Relaxed structures: PbTe

In PbTe, every Pb atom was replaced by Ge or Sn. Each began in the structure of PbTe, and the atoms and the lattice relaxed within its symmetry.

PbTe (P63/mmc), relaxed in r2SCAN+rVV10 (VASP):
{"group": "P6_3/mmc", "cell": {"a": 4.509, "c": 7.912}, "sites": [["Pb", "2a", 0, 0, 0], ["Te", "2c", "1/3", "2/3", 0.25]]}

GeTe (P63/mmc), unstable to distortion according to a learned potential, relaxed in r2SCAN (VASP):
{"group": "P6_3/mmc", "cell": {"a": 4.157, "c": 7.275}, "sites": [["Ge", "2a", 0, 0, 0], ["Te", "2c", "1/3", "2/3", 0.25]]}

GeTe (P63/mmc), unstable to distortion according to a learned potential, relaxed in r2SCAN+rVV10 (VASP):
{"group": "P6_3/mmc", "cell": {"a": 4.13, "c": 7.269}, "sites": [["Ge", "2a", 0, 0, 0], ["Te", "2c", "1/3", "2/3", 0.25]]}

SnTe (P63/mmc), relaxed in r2SCAN+rVV10 (VASP):
{"group": "P6_3/mmc", "cell": {"a": 4.36, "c": 7.862}, "sites": [["Sn", "2a", 0, 0, 0], ["Te", "2c", "1/3", "2/3", 0.25]]}

SnTe (P63/mmc), held on the lattice of PbTe, relaxed in r2SCAN (VASP):
{"group": "P6_3/mmc", "cell": {"a": 4.543, "c": 7.928}, "sites": [["Sn", "2a", 0, 0, 0], ["Te", "2c", "1/3", "2/3", 0.25]]}

SnTe (P63/mmc), held on the lattice of PbTe, relaxed in PBEsol (VASP):
{"group": "P6_3/mmc", "cell": {"a": 4.467, "c": 7.839}, "sites": [["Sn", "2a", 0, 0, 0], ["Te", "2c", "1/3", "2/3", 0.25]]}

SnTe (P63/mmc), held on the lattice of PbTe, relaxed in r2SCAN+rVV10 (VASP):
{"group": "P6_3/mmc", "cell": {"a": 4.51, "c": 7.91}, "sites": [["Sn", "2a", 0, 0, 0], ["Te", "2c", "1/3", "2/3", 0.25]]}
